Relaxed structures: InAl2SbAs2

Films of InAl2SbAs2 with (100) faces were cut to different thicknesses. Each has the bulk's composition, and bare surfaces. Indices refer to the conventional cell of the ordered crystal (Imm2). On the tetragonal axes of the simpler crystal in which Al and In aren't told apart, (100) is of the type {100}. The in-plane lattice was held at the bulk's, and all atoms relaxed.

InAl2SbAs2 (Imm2), relaxed in LDA (CP2K):
{"group": "Imm2", "cell": {"a": 4.177, "b": 4.199, "c": 17.688}, "sites": [["Al", "2a", 0, 0, 0.0034], ["Al", "2a", 0, 0, 0.655], ["As", "2b", 0, 0.5, 0.0786], ["As", "2b", 0, 0.5, 0.4294], ["In", "2a", 0, 0, 0.3417], ["Sb", "2b", 0, 0.5, 0.7419]]}

The (100) surface of InAl2SbAs2 (Imm2), 4.2 Å film, relaxed in r2SCAN (VASP):
12
Lattice="17.9179 0 0 0 4.24 0 0 0 15.1057" pbc="T T F"
Sb 4.082 0 5.953
As 10.234 0 6.392
As 16.337 0 6.41
Al 3.058 2.12 7.139
Al 9.283 2.12 7.259
In 15.24 2.12 7.451
In 6.281 0 7.654
Al 0.324 0 7.847
Al 12.017 0 7.967
As 1.275 2.12 8.713
As 7.378 2.12 8.696
Sb 13.04 2.12 9.152

The (100) surface of InAl2SbAs2 (Imm2), 4.2 Å film, relaxed in PBEsol (GPAW):
12
Lattice="17.8173 0 0 0 4.2315 0 0 0 15.1057" pbc="T T F"
As 10.068 0 6.105
Sb 3.998 0 6.267
As 16.381 0 6.341
Al 9.237 2.116 7.13
In 15.217 2.116 7.313
Al 3.006 2.116 7.478
Al 11.914 0 7.628
In 6.309 0 7.793
Al 0.328 0 7.976
As 7.472 2.116 8.764
Sb 12.906 2.116 8.838
As 1.159 2.116 9.001

The (100) surface of InAl2SbAs2 (Imm2), 4.2 Å film, relaxed in LDA (CP2K):
12
Lattice="17.6862 0 0 0 4.1991 0 0 0 15.1057" pbc="T T F"
Sb 4.025 0 5.972
As 10.097 0 6.383
As 16.114 0 6.392
Al 3.031 2.1 7.157
Al 9.165 2.1 7.278
In 15.048 2.1 7.458
In 6.205 0 7.648
Al 0.322 0 7.827
Al 11.874 0 7.949
As 1.254 2.1 8.722
As 7.271 2.1 8.713
Sb 12.869 2.1 9.133

The (100) surface of InAl2SbAs2 (Imm2), 6.3 Å film, relaxed in r2SCAN (VASP):
18
Lattice="17.9179 0 0 0 4.24 0 0 0 17.2114" pbc="T T F"
Sb 4.363 0 6.056
As 16.76 0 6.348
As 10.306 0 6.384
Al 3.065 2.12 6.905
In 15.336 2.12 6.854
Al 9.162 2.12 6.968
In 5.711 0 8.606
Al 11.448 0 8.606
Al 17.819 0 8.606
As 1.3 2.12 8.606
As 7.346 2.12 8.606
Sb 13.094 2.12 8.606
Al 9.162 2.12 10.243
Al 3.065 2.12 10.307
In 15.336 2.12 10.357
As 10.306 0 10.827
As 16.76 0 10.863
Sb 4.363 0 11.156

The (100) surface of InAl2SbAs2 (Imm2), 6.3 Å film, relaxed in PBEsol (GPAW):
18
Lattice="17.8173 0 0 0 4.2315 0 0 0 17.2114" pbc="T T F"
Sb 4.358 0 6.062
As 16.657 0 6.332
As 10.273 0 6.362
Al 3.067 2.116 6.927
In 15.246 2.116 6.878
Al 9.124 2.116 6.986
In 5.656 0 8.606
Al 11.368 0 8.606
Al 17.684 0 8.606
As 1.27 2.116 8.606
As 7.281 2.116 8.606
Sb 13.011 2.116 8.606
Al 9.124 2.116 10.226
Al 3.067 2.116 10.284
In 15.246 2.116 10.333
As 10.273 0 10.849
As 16.657 0 10.879
Sb 4.358 0 11.149

The (100) surface of InAl2SbAs2 (Imm2), 6.3 Å film, relaxed in LDA (CP2K):
18
Lattice="17.6862 0 0 0 4.1991 0 0 0 17.2114" pbc="T T F"
Sb 4.314 0 6.084
As 10.198 0 6.388
As 16.55 0 6.355
Al 3.03 2.1 6.925
In 15.135 2.1 6.887
Al 9.048 2.1 6.984
In 5.62 0 8.606
Al 11.292 0 8.606
Al 17.562 0 8.606
As 1.266 2.1 8.606
As 7.236 2.1 8.606
Sb 12.914 2.1 8.606
Al 9.048 2.1 10.227
Al 3.03 2.1 10.286
In 15.135 2.1 10.324
As 10.198 0 10.824
As 16.55 0 10.857
Sb 4.314 0 11.127

The (100) surface of InAl2SbAs2 (Imm2), 8.4 Å film, relaxed in r2SCAN (VASP):
24
Lattice="17.9179 0 0 0 4.24 0 0 0 19.3171" pbc="T T F"
Sb 4.275 0 6.16
As 10.176 0 6.268
As 16.965 0 6.356
In 15.554 2.12 6.884
Al 9.143 2.12 7.031
Al 3.083 2.12 7.175
Al 11.586 0 8.279
Sb 13.191 2.12 8.364
In 5.818 0 8.548
Al 17.911 0 8.621
As 7.415 2.12 8.726
As 1.349 2.12 8.879
As 10.308 0 10.438
As 16.374 0 10.592
Al 8.952 2.12 10.696
In 14.777 2.12 10.769
Sb 4.232 0 10.953
Al 2.627 2.12 11.038
Al 12.042 0 12.142
Al 0.184 0 12.286
In 6.595 0 12.433
As 1.217 2.12 13.049
As 8.006 2.12 12.961
Sb 13.234 2.12 13.158

The (100) surface of InAl2SbAs2 (Imm2), 8.4 Å film, relaxed in PBEsol (GPAW):
24
Lattice="17.8173 0 0 0 4.2315 0 0 0 19.3171" pbc="T T F"
Sb 4.256 0 6.164
As 10.134 0 6.232
As 16.869 0 6.345
In 15.475 2.116 6.926
Al 9.112 2.116 7.053
Al 3.087 2.116 7.208
Al 11.521 0 8.262
Sb 13.116 2.116 8.379
In 5.768 0 8.546
Al 17.796 0 8.623
As 7.349 2.116 8.727
As 1.331 2.116 8.903
As 10.24 0 10.414
As 16.257 0 10.59
Al 8.887 2.116 10.694
In 14.676 2.116 10.771
Sb 4.208 0 10.938
Al 2.612 2.116 11.055
Al 11.995 0 12.109
Al 0.203 0 12.264
In 6.566 0 12.391
As 7.96 2.116 12.972
As 1.225 2.116 13.085
Sb 13.165 2.116 13.153

The (100) surface of InAl2SbAs2 (Imm2), 8.4 Å film, relaxed in LDA (CP2K):
24
Lattice="17.6862 0 0 0 4.1991 0 0 0 19.3171" pbc="T T F"
Sb 4.224 0 6.196
As 10.058 0 6.271
As 16.761 0 6.378
In 15.361 2.1 6.934
Al 9.026 2.1 7.052
Al 3.049 2.1 7.204
Al 11.439 0 8.277
Sb 13.015 2.1 8.378
In 5.726 0 8.566
Al 17.671 0 8.635
As 7.303 2.1 8.734
As 1.328 2.1 8.904
As 10.171 0 10.413
As 16.146 0 10.583
Al 8.828 2.1 10.682
In 14.569 2.1 10.751
Sb 4.172 0 10.939
Al 2.596 2.1 11.04
Al 11.892 0 12.113
Al 0.182 0 12.265
In 6.518 0 12.383
As 7.918 2.1 12.939
As 1.215 2.1 13.046
Sb 13.067 2.1 13.121

The (100) surface of InAl2SbAs2 (Imm2), 10.5 Å film, relaxed in r2SCAN (VASP):
30
Lattice="17.9179 0 0 0 4.24 0 0 0 21.4229" pbc="T T F"
Sb 4.327 0 6.015
As 10.383 0 6.426
As 16.829 0 6.387
In 15.439 2.12 6.917
Al 3.126 2.12 7.021
Al 9.3 2.12 7.074
In 5.9 0 8.391
Sb 13.172 2.12 8.524
Al 11.575 0 8.586
Al 17.902 0 8.6
As 7.47 2.12 8.642
As 1.335 2.12 8.676
Sb 4.3 0 10.711
As 10.239 0 10.711
As 16.576 0 10.711
Al 2.725 2.12 10.711
Al 8.835 2.12 10.711
In 14.971 2.12 10.711
As 1.335 2.12 12.747
Al 11.575 0 12.837
Al 17.902 0 12.823
As 7.47 2.12 12.78
Sb 13.172 2.12 12.899
In 5.9 0 13.032
Al 9.3 2.12 14.349
Al 3.126 2.12 14.401
In 15.439 2.12 14.506
As 10.383 0 14.997
As 16.829 0 15.036
Sb 4.327 0 15.408

The (100) surface of InAl2SbAs2 (Imm2), 10.5 Å film, relaxed in PBEsol (GPAW):
30
Lattice="17.8173 0 0 0 4.2315 0 0 0 21.4229" pbc="T T F"
Sb 4.324 0 6.021
As 10.358 0 6.404
As 16.72 0 6.375
Al 3.143 2.116 7.049
In 15.35 2.116 6.956
Al 9.273 2.116 7.095
In 5.854 0 8.395
Sb 13.091 2.116 8.54
Al 11.505 0 8.592
Al 17.786 0 8.596
As 7.408 2.116 8.639
As 1.317 2.116 8.674
Sb 4.278 0 10.711
As 10.167 0 10.711
As 16.469 0 10.711
Al 2.709 2.116 10.711
Al 8.768 2.116 10.711
In 14.882 2.116 10.711
As 1.317 2.116 12.749
Al 11.505 0 12.831
Al 17.786 0 12.827
As 7.408 2.116 12.784
Sb 13.091 2.116 12.883
In 5.854 0 13.027
Al 9.273 2.116 14.328
Al 3.143 2.116 14.374
In 15.35 2.116 14.467
As 10.358 0 15.019
As 16.72 0 15.048
Sb 4.324 0 15.402

The (100) surface of InAl2SbAs2 (Imm2), 10.5 Å film, relaxed in LDA (CP2K):
30
Lattice="17.6862 0 0 0 4.1991 0 0 0 21.4229" pbc="T T F"
Sb 4.281 0 6.058
As 10.282 0 6.448
As 16.614 0 6.416
In 15.236 2.1 6.975
Al 3.1 2.1 7.057
Al 9.19 2.1 7.103
In 5.811 0 8.414
Al 11.425 0 8.61
Al 17.661 0 8.616
Sb 12.993 2.1 8.555
As 1.312 2.1 8.693
As 7.362 2.1 8.654
Sb 4.241 0 10.711
As 10.097 0 10.711
As 16.357 0 10.711
Al 2.693 2.1 10.711
Al 8.706 2.1 10.711
In 14.774 2.1 10.711
As 1.312 2.1 12.73
Al 11.425 0 12.813
Al 17.661 0 12.807
As 7.362 2.1 12.769
Sb 12.993 2.1 12.868
In 5.811 0 13.008
Al 9.19 2.1 14.32
Al 3.1 2.1 14.366
In 15.236 2.1 14.448
As 10.282 0 14.975
As 16.614 0 15.007
Sb 4.281 0 15.365
